Orthorhombic W3C from first principles

W3C was modelled from Cr3C (Pnma) by replacing Cr by W.

Structure relaxed by r2SCAN in the program VASP. Also run on that structure: LDA (GPAW). Relaxed separately: PBEsol (VASP) and the machine-learned potential PET-OMat-S.

Computing times, on virtual CPUs of a shared Intel Xeon server
Method | k-points | One run
r2SCAN (VASP) | 6×5×7 | not given
r2SCAN (GPAW) | 6×5×7 | 16 min on 8 CPUs
PBEsol (VASP) | 6×5×7 | not given
LDA (GPAW) | 6×5×7 | 7 min on 8 CPUs
LAK (VASP) | 6×5×7 | not given
PET-OMat-S | n/a | under 1 s on 1 CPU
One run is the wall time to compute the 16-atom cell from scratch, at fixed geometry with those k-points, plus any analysis of its bands, orbitals and charges, which differs between methods.

The formation energy's elemental references include diamond-cubic C. The density of states is a broadened average over interpolated bands, and can be 20% or more from the value at the Fermi level itself.

The crystal is orthorhombic (Pnma). Its primitive cell in fractional coordinates:
a, b, c = 5.554, 7.553, 4.978 Å; α, β, γ = 90°, 90°, 90°
C 0.3787 0.75 0.566
C 0.8787 0.75 0.934
C 0.6213 0.25 0.434
C 0.1213 0.25 0.066
W 0.1832 0.5694 0.8312
W 0.6832 0.9306 0.6688
W 0.8168 0.0694 0.1688
W 0.3168 0.4306 0.3312
W 0.8168 0.4306 0.1688
W 0.3168 0.0694 0.3312
W 0.1832 0.9306 0.8312
W 0.6832 0.5694 0.6688
W 0.0383 0.75 0.3305
W 0.5383 0.75 0.1695
W 0.9617 0.25 0.6695
W 0.4617 0.25 0.8305

At 0 K, PET-OMat-S finds it unstable against strain. In r2SCAN it is unstable against its elements.

Property | Method and value
Formation energy (eV/atom) | r2SCAN gives 0.175, PBEsol gives 0.099, PET-OMat-S gives 0.166
Volume per atom (Å³) | r2SCAN gives 13.05, PBEsol gives 12.87, PET-OMat-S gives 13.19
Density of states within 0.4 eV of E_F (states/eV per atom) | r2SCAN gives 0.40, PBEsol gives 0.44, LDA gives 0.46

It has no band gap in r2SCAN, and the states at the Fermi level are mainly W d.